Relaxed structures: In4AlP2As3

The amount of Cd in In4AlP2As3 was varied, by putting it in place of one In atom (site 2 of 4) in cells of 30 and 10 atoms. In each cell the atoms and the lattice relaxed.

In4AlP2As3 (R3m), relaxed in r2SCAN (VASP):
{"group": "R3m", "cell": {"a": 4.195, "c": 51.579}, "sites": [["Al", "3a", 0, 0, 0.5487], ["As", "3a", 0, 0, 0.5962], ["As", "3a", 0, 0, 0.8011], ["As", "3a", 0, 0, 0.999], ["In", "3a", 0, 0, 0.153], ["In", "3a", 0, 0, 0.3508], ["In", "3a", 0, 0, 0.75], ["In", "3a", 0, 0, 0.948], ["P", "3a", 0, 0, 0.2028], ["P", "3a", 0, 0, 0.4003]]}

Cd substituting for In (site 2 of 4) in In4AlP2As3 (R3m), 8.33% Cd, relaxed in PBE (VASP):
30
Lattice="6.3284 -3.6537 -0.0112 6.3302 3.6569 -0.0056 -2.1324 1.2312 17.469" pbc="T T T"
As 0.014 -0.008 0.061
As 4.206 -0.007 0.06
As 8.439 0.018 0.054
In -0.004 0.002 2.711
In 4.21 0.004 2.711
In 8.432 0.009 2.705
As 2.104 -1.215 3.706
As 6.324 -1.216 3.692
As 4.217 2.442 3.698
Al 2.098 -1.211 6.181
Al 6.318 -1.212 6.17
Al 4.211 2.445 6.176
P 4.206 -2.428 6.816
P 2.104 1.228 6.82
P 6.319 1.221 6.814
In 4.229 -2.442 9.417
In 2.077 1.213 9.419
In 6.318 1.252 9.414
As 4.211 0.006 10.442
As 8.431 0.007 10.436
As -0.006 0.004 10.473
In 4.203 0.012 13.148
In 8.422 0.011 13.143
Cd -0.018 0.01 13.16
P 2.103 -1.214 13.945
P 6.314 -1.201 13.941
P 4.199 2.443 13.947
In 2.099 -1.212 16.486
In 6.304 -1.18 16.481
In 4.176 2.441 16.486

Cd substituting for In (site 2 of 4) in In4AlP2As3 (R3m), 8.33% Cd, relaxed in r2SCAN (VASP):
30
Lattice="6.2696 -3.6198 -0.0049 6.2723 3.6245 -0.0025 -2.0999 1.2124 17.2528" pbc="T T T"
As 0.013 -0.007 0.056
As 4.171 -0.006 0.057
As 8.363 0.015 0.055
In 0 0 2.672
In 4.175 0.002 2.675
In 8.358 0.008 2.672
As 6.269 -1.206 3.643
As 4.181 2.418 3.646
As 2.087 -1.205 3.654
Al 2.083 -1.203 6.105
Al 6.265 -1.204 6.098
Al 4.178 2.42 6.1
P 4.172 -2.408 6.744
P 2.09 1.214 6.745
P 6.266 1.208 6.742
In 4.193 -2.421 9.324
In 2.065 1.201 9.324
In 6.265 1.235 9.322
As -0.002 0.001 10.333
As 4.177 0.004 10.312
As 8.358 0.005 10.31
Cd -0.009 0.005 12.992
In 4.173 0.006 12.983
In 8.353 0.008 12.98
P 2.094 -1.209 13.776
P 6.264 -1.189 13.774
P 4.165 2.414 13.777
In 2.092 -1.208 16.295
In 6.261 -1.182 16.293
In 4.157 2.413 16.295

Cd substituting for In (site 2 of 4) in In4AlP2As3 (R3m), 25% Cd, relaxed in PBE (VASP):
10
Lattice="-4.1923 0 0 2.0962 -3.6306 0 2.0962 1.2102 17.6661" pbc="T T T"
As 0 0 0.089
In 0 0 2.733
As -2.096 -1.21 3.758
Al -2.096 -1.21 6.242
P 0 -2.42 6.892
In 0 -2.42 9.497
As 0 0 10.587
Cd 0 0 13.298
P 2.096 -1.21 14.153
In 2.096 -1.21 16.663

Cd substituting for In (site 2 of 4) in In4AlP2As3 (R3m), 25% Cd, relaxed in r2SCAN (VASP):
10
Lattice="-4.1534 0 0 2.0767 -3.597 0 2.0767 1.199 17.4514" pbc="T T T"
As 0 0 0.089
In 0 0 2.702
As -2.077 -1.199 3.707
Al -2.077 -1.199 6.166
P 0 -2.398 6.812
In 0 -2.398 9.398
As 0 0 10.445
Cd 0 0 13.115
P 2.077 -1.199 13.986
In 2.077 -1.199 16.475
